Relaxed structures: YScInN3

In YScInN3, one Sc atom in 4 was replaced by Ti, Sr or Hf. All runs used one cell of 24 atoms, in which the atoms and the lattice relaxed.

Ti substituting for Sc in YScInN3 (P3m1), 1 in 4, relaxed in r2SCAN (VASP):
{"group": "P3m1", "cell": {"a": 6.627, "c": 8.022}, "sites": [["In", "1c", "2/3", "1/3", 0.6694], ["In", "3d", 0.1659, 0.3317, 0.6731], ["N", "1a", 0, 0, 0.5078], ["N", "1b", "1/3", "2/3", 0.8417], ["N", "1c", "2/3", "1/3", 0.154], ["N", "3d", 0.0011, 0.5006, 0.5063], ["N", "3d", 0.1602, 0.3203, 0.1496], ["N", "3d", 0.3259, 0.1629, 0.8444], ["Sc", "3d", 0.5014, 0.0028, 0.9911], ["Ti", "1a", 0, 0, 0.0081], ["Y", "1b", "1/3", "2/3", 0.3297], ["Y", "3d", 0.3335, 0.1667, 0.332]]}

Ti substituting for Sc in YScInN3 (P3m1), 1 in 4, relaxed in PBE (VASP):
{"group": "P3m1", "cell": {"a": 6.66, "c": 8.052}, "sites": [["In", "1c", "2/3", "1/3", 0.6687], ["In", "3d", 0.1658, 0.3315, 0.6731], ["N", "1a", 0, 0, 0.5066], ["N", "1b", "1/3", "2/3", 0.8438], ["N", "1c", "2/3", "1/3", 0.1542], ["N", "3d", 0.0015, 0.5007, 0.5044], ["N", "3d", 0.1596, 0.3191, 0.1498], ["N", "3d", 0.3263, 0.1631, 0.8457], ["Sc", "3d", 0.5017, 0.0035, 0.9909], ["Ti", "1a", 0, 0, 0.0108], ["Y", "1b", "1/3", "2/3", 0.3292], ["Y", "3d", 0.3336, 0.1668, 0.3317]]}

Sr substituting for Sc in YScInN3 (P3m1), 1 in 4, spin-polarized, relaxed in r2SCAN (VASP):
{"group": "P3m1", "cell": {"a": 6.778, "c": 8.099}, "sites": [["In", "1c", "2/3", "1/3", 0.6697], ["In", "3d", 0.1676, 0.3351, 0.6704], ["N", "1a", 0, 0, 0.5053], ["N", "1b", "1/3", "2/3", 0.8423], ["N", "1c", "2/3", "1/3", 0.1578], ["N", "3d", 0.1757, 0.3514, 0.1646], ["N", "3d", 0.355, 0.1775, 0.8303], ["N", "3d", 0.5001, 0.0001, 0.505], ["Sc", "3d", 0.0022, 0.5011, 0.9954], ["Sr", "1a", 0, 0, 0.9879], ["Y", "1b", "1/3", "2/3", 0.3364], ["Y", "3d", 0.3346, 0.1673, 0.3345]]}

Sr substituting for Sc in YScInN3 (P3m1), 1 in 4, spin-polarized, relaxed in PBE (VASP):
{"group": "P3m1", "cell": {"a": 6.815, "c": 8.13}, "sites": [["In", "1c", "2/3", "1/3", 0.6701], ["In", "3d", 0.1676, 0.3352, 0.6701], ["N", "1a", 0, 0, 0.5032], ["N", "1b", "1/3", "2/3", 0.8445], ["N", "1c", "2/3", "1/3", 0.1586], ["N", "3d", 0.1758, 0.3516, 0.1647], ["N", "3d", 0.3556, 0.1778, 0.832], ["N", "3d", 0.5, 0.0001, 0.5032], ["Sc", "3d", 0.0024, 0.5012, 0.9957], ["Sr", "1a", 0, 0, 0.9877], ["Y", "1b", "1/3", "2/3", 0.3359], ["Y", "3d", 0.3349, 0.1674, 0.3343]]}

Hf substituting for Sc in YScInN3 (P3m1), 1 in 4, relaxed in r2SCAN (VASP):
{"group": "P3m1", "cell": {"a": 6.652, "c": 8.066}, "sites": [["Hf", "1a", 0, 0, 0.9978], ["In", "1c", "2/3", "1/3", 0.6712], ["In", "3d", 0.1676, 0.3352, 0.6701], ["N", "1a", 0, 0, 0.5088], ["N", "1b", "1/3", "2/3", 0.84], ["N", "1c", "2/3", "1/3", 0.1548], ["N", "3d", 0.0004, 0.5002, 0.5073], ["N", "3d", 0.1628, 0.3255, 0.151], ["N", "3d", 0.328, 0.164, 0.8431], ["Sc", "3d", 0.5006, 0.0012, 0.9944], ["Y", "1b", "1/3", "2/3", 0.3298], ["Y", "3d", 0.3345, 0.1672, 0.3334]]}

Hf substituting for Sc in YScInN3 (P3m1), 1 in 4, relaxed in PBE (VASP):
{"group": "P3m1", "cell": {"a": 6.687, "c": 8.096}, "sites": [["Hf", "1a", 0, 0, 0.9981], ["In", "1c", "2/3", "1/3", 0.6708], ["In", "3d", 0.1676, 0.3353, 0.6697], ["N", "1a", 0, 0, 0.5073], ["N", "1b", "1/3", "2/3", 0.8418], ["N", "1c", "2/3", "1/3", 0.155], ["N", "3d", 0.0005, 0.5003, 0.5055], ["N", "3d", 0.1629, 0.3258, 0.1516], ["N", "3d", 0.3284, 0.1642, 0.8448], ["Sc", "3d", 0.5007, 0.0014, 0.9947], ["Y", "1b", "1/3", "2/3", 0.3293], ["Y", "3d", 0.3345, 0.1673, 0.3329]]}
